Relaxed structures: PuGa3

In PuGa3, one Ga atom in 24 (site 2 of 2) was replaced by Al or Sn. All runs used one cell of 32 atoms, in which the atoms and the lattice relaxed.

PuGa3 (R-3m), spin-polarized, relaxed in PBEsol:
{"group": "R-3m", "cell": {"a": 6.007, "c": 28.196}, "sites": [["Ga", "18h", 0.0015, 0.5008, 0.291], ["Ga", "18h", 0.0239, 0.5119, 0.1257], ["Pu", "6c", 0, 0, 0.1267], ["Pu", "6c", 0, 0, 0.2895]]}

PuGa3 (R-3m), spin-polarized, relaxed in r2SCAN:
{"group": "R-3m", "cell": {"a": 6.159, "c": 28.207}, "sites": [["Ga", "18h", 0.0004, 0.5002, 0.7088], ["Ga", "18h", 0.0355, 0.5177, 0.1254], ["Pu", "6c", 0, 0, 0.1278], ["Pu", "6c", 0, 0, 0.2887]]}

Al substituting for Ga (site 2 of 2) in PuGa3 (R-3m), 1 in 24, spin-polarized, relaxed in PBEsol:
32
Lattice="2.9998 5.2018 0.0004 -6.0048 0.003 -0.0004 -3.0004 -1.7323 18.8082" pbc="T T T"
Pu -3.007 1.734 1.22
Ga -0.008 1.744 1.203
Ga -1.499 4.326 1.203
Ga 1.485 4.327 1.192
Ga -2.993 -0.102 3.548
Ga -4.59 2.663 3.548
Al -1.376 2.676 3.543
Pu -6.004 0.003 3.575
Pu -3.005 1.735 5.842
Ga -0.01 1.855 5.847
Ga -1.403 4.269 5.847
Ga 1.391 4.273 5.861
Pu -6.003 0.004 8.169
Ga -3.003 -0.01 8.212
Ga -4.515 2.609 8.212
Ga -1.493 2.608 8.215
Ga -4.51 0.866 10.599
Ga -1.494 0.864 10.598
Ga -3.003 3.479 10.598
Pu -0.001 3.469 10.643
Ga -7.398 -0.801 12.951
Ga -4.61 -0.802 12.95
Ga -6.004 1.613 12.95
Pu -3.001 1.737 12.98
Pu -0.003 3.468 15.23
Ga -4.61 0.808 15.26
Ga -1.395 0.804 15.261
Ga -3.006 3.595 15.261
Ga -7.504 -0.862 17.614
Ga -4.507 -0.861 17.612
Ga -6.004 1.732 17.612
Pu -3.002 1.736 17.571

Sn substituting for Ga (site 2 of 2) in PuGa3 (R-3m), 1 in 24, spin-polarized, relaxed in PBEsol:
32
Lattice="3.008 5.2268 0.0016 -6.0306 0.0084 -0.0016 -3.0078 -1.7366 18.8942" pbc="T T T"
Ga 0.002 1.692 1.104
Ga -1.556 4.391 1.104
Pu -3.044 1.733 1.179
Ga 1.473 4.341 1.205
Sn -1.367 2.701 3.536
Ga -2.964 -0.075 3.568
Pu -5.99 0.032 3.592
Ga -4.57 2.705 3.568
Pu -3.026 1.743 5.915
Ga 1.403 4.3 5.889
Ga 0.021 1.868 5.965
Ga -1.394 4.319 5.965
Pu -6.038 0.004 8.236
Ga -3.014 -0.005 8.295
Ga -4.534 2.627 8.295
Ga -1.514 2.616 8.292
Ga -4.534 0.872 10.664
Ga -1.502 0.867 10.67
Ga -3.023 3.501 10.67
Pu -0.008 3.486 10.712
Ga -7.43 -0.799 13.011
Ga -4.637 -0.799 13.009
Ga -6.033 1.619 13.009
Pu -3.019 1.747 13.044
Ga -4.638 0.812 15.32
Ga -1.404 0.807 15.314
Pu -0.013 3.483 15.282
Ga -3.026 3.616 15.314
Ga -7.519 -0.851 17.632
Pu -3.018 1.748 17.629
Ga -4.531 -0.868 17.661
Ga -6.039 1.745 17.661
